Relaxed structures: HfZrN2

In HfZrN2, one Hf atom in 8 was replaced by Ti, V or Bi. All runs used one cell of 32 atoms, in which the atoms and the lattice relaxed.

Ti substituting for Hf in HfZrN2 (P-3m1), 1 in 8, relaxed in r2SCAN (VASP):
{"group": "P3m1", "cell": {"a": 6.297, "c": 10.885}, "sites": [["Hf", "1c", "2/3", "1/3", 0.124], ["Hf", "3d", 0.1661, 0.3321, 0.1226], ["Hf", "3d", 0.5006, 0.0012, 0.876], ["N", "1b", "1/3", "2/3", 0.2454], ["N", "1b", "1/3", "2/3", 0.5006], ["N", "1b", "1/3", "2/3", 0.7547], ["N", "1b", "1/3", "2/3", 0.9991], ["N", "3d", 0.3314, 0.1657, 0.7551], ["N", "3d", 0.3314, 0.1657, 0.9989], ["N", "3d", 0.3335, 0.1667, 0.5004], ["N", "3d", 0.3335, 0.1668, 0.2456], ["Ti", "1a", 0, 0, 0.8757], ["Zr", "1a", 0, 0, 0.3739], ["Zr", "1c", "2/3", "1/3", 0.6263], ["Zr", "3d", 0.0005, 0.5003, 0.3739], ["Zr", "3d", 0.1661, 0.3323, 0.6275]]}

V substituting for Hf in HfZrN2 (P-3m1), 1 in 8, relaxed in r2SCAN (VASP):
{"group": "P3m1", "cell": {"a": 6.282, "c": 10.887}, "sites": [["Hf", "1c", "2/3", "1/3", 0.1244], ["Hf", "3d", 0.166, 0.332, 0.1226], ["Hf", "3d", 0.5005, 0.0011, 0.876], ["N", "1b", "1/3", "2/3", 0.2451], ["N", "1b", "1/3", "2/3", 0.5007], ["N", "1b", "1/3", "2/3", 0.755], ["N", "1b", "1/3", "2/3", 0.9989], ["N", "3d", 0.3302, 0.1651, 0.9987], ["N", "3d", 0.3303, 0.1652, 0.7556], ["N", "3d", 0.3338, 0.1669, 0.2454], ["N", "3d", 0.3339, 0.167, 0.5004], ["V", "1a", 0, 0, 0.8761], ["Zr", "1a", 0, 0, 0.374], ["Zr", "1c", "2/3", "1/3", 0.6257], ["Zr", "3d", 0.0012, 0.5006, 0.3739], ["Zr", "3d", 0.166, 0.3321, 0.6273]]}

V substituting for Hf in HfZrN2 (P-3m1), 1 in 8, relaxed in PBEsol (VASP):
{"group": "P3m1", "cell": {"a": 6.246, "c": 10.799}, "sites": [["Hf", "1c", "2/3", "1/3", 0.1239], ["Hf", "3d", 0.166, 0.332, 0.1228], ["Hf", "3d", 0.5003, 0.0006, 0.876], ["N", "1b", "1/3", "2/3", 0.2458], ["N", "1b", "1/3", "2/3", 0.5007], ["N", "1b", "1/3", "2/3", 0.7543], ["N", "1b", "1/3", "2/3", 0.9991], ["N", "3d", 0.3282, 0.1641, 0.9979], ["N", "3d", 0.3283, 0.1641, 0.7558], ["N", "3d", 0.334, 0.167, 0.5006], ["N", "3d", 0.3341, 0.167, 0.2458], ["V", "1a", 0, 0, 0.8757], ["Zr", "1a", 0, 0, 0.3741], ["Zr", "1c", "2/3", "1/3", 0.6263], ["Zr", "3d", 0.0009, 0.5004, 0.374], ["Zr", "3d", 0.166, 0.332, 0.6272]]}

Bi substituting for Hf in HfZrN2 (P-3m1), 1 in 8, relaxed in r2SCAN (VASP):
{"group": "P3m1", "cell": {"a": 6.375, "c": 10.994}, "sites": [["Bi", "1a", 0, 0, 0.8742], ["Hf", "1c", "2/3", "1/3", 0.1309], ["Hf", "3d", 0.1651, 0.3301, 0.126], ["Hf", "3d", 0.5011, 0.0022, 0.8758], ["N", "1b", "1/3", "2/3", 0.0011], ["N", "1b", "1/3", "2/3", 0.2462], ["N", "1b", "1/3", "2/3", 0.4993], ["N", "1b", "1/3", "2/3", 0.7531], ["N", "3d", 0.3319, 0.1659, 0.4982], ["N", "3d", 0.3324, 0.1662, 0.2484], ["N", "3d", 0.3599, 0.18, 0.0076], ["N", "3d", 0.3617, 0.1809, 0.7464], ["Zr", "1a", 0, 0, 0.374], ["Zr", "1c", "2/3", "1/3", 0.6188], ["Zr", "3d", 0.0019, 0.501, 0.3739], ["Zr", "3d", 0.1653, 0.3306, 0.6246]]}
